Crystal record: Ag2CrGaF8 (Cmmm)

The starting structure is a calculated one from the Alexandria database (agm004910234).

How was it computed?
We optimised the atoms and lattice with plane-wave HSE06 in our DFT code, keeping the symmetry. For comparison we relaxed it with r2SCAN (our DFT code) and the machine-learned potential PET-OMat-S.

Computing times, on virtual CPUs of a shared AMD EPYC server
Method | k-points | One run
HSE06 (our DFT code) | 5×5×4 | 57 s on 6 CPUs
r2SCAN (our DFT code) | 5×5×4 | 81 s on 1 CPU
r2SCAN+rVV10 (our DFT code) | 5×5×4 | 41 s on 1 CPU
HISS (our DFT code) | 3×3×2 | 74 s on 1 CPU
PET-OMat-S | n/a | under 1 s on 1 CPU
PBEsol+DMFT (w2dynamics) | 6×6×6 | not given
One run is the wall time to compute the 12-atom cell from scratch, at fixed geometry with those k-points, plus any analysis of its bands, orbitals and charges, which differs between methods. DMFT's k-points and times are for primitive cells, which can have fewer atoms, and one run covers its bands and all the iterations of its loop.

Bulk Ag2CrGaF8 was computed with parallel spins. At its relaxed geometry under PBEsol, the lower of two antiparallel starts ends within 15 meV per magnetic atom, so the true order is left open.

Where are the atoms?
The crystal is orthorhombic (Cmmm). Its primitive cell in POSCAR format:
Ag2CrGaF8
1.0
3.7137 -3.8996 0
3.7137 3.8996 0
0 0 6.0953
F Cr Ga Ag
8 1 1 2
Direct
0.2546 0.2546 0
0.7454 0.7454 0
0.2483 0.2483 0.5
0.7517 0.7517 0.5
0.6582 0.3418 0.2516
0.3418 0.6582 0.7484
0.3418 0.6582 0.2516
0.6582 0.3418 0.7484
0.5 0.5 0.5
0.5 0.5 0
0 0 0.2494
0 0 0.7506

What is known of its stability?
At 0 K, PBEsol in our DFT code finds no imaginary vibration at the zone centre.

What does the calculation predict?
Property | HSE06 | r2SCAN | PET-OMat-S
Band gap (eV) | 4.04 | 2.37 | n/a
Formation energy (eV/atom) | −2.295 | −2.353 | n/a
Spin moment per atom (μB) | 0.25 | 0.25 | n/a
Volume per atom (Å³) | 14.71 | 14.09 | 15.07

Local-orbital LDA in the program CP2K disagrees on the band gap, giving 0.97 eV. PBEsol in our DFT code disagrees on the band gap, giving 1.24 eV. Dynamical mean-field theory (PBEsol+DMFT in w2dynamics; U = 5.7 eV and J = 0.7 eV on Cr d; a static U of 12 eV on F p) describes the paramagnet at 600 K. Such results depend on U and J, and a gap is typically 0.6 eV off. The paramagnet is an insulator, whose states are 1% Cr d just below the gap and 85% just above. It has a gap of about 2.2 eV and unscreened d moments of up to 2.9 μB.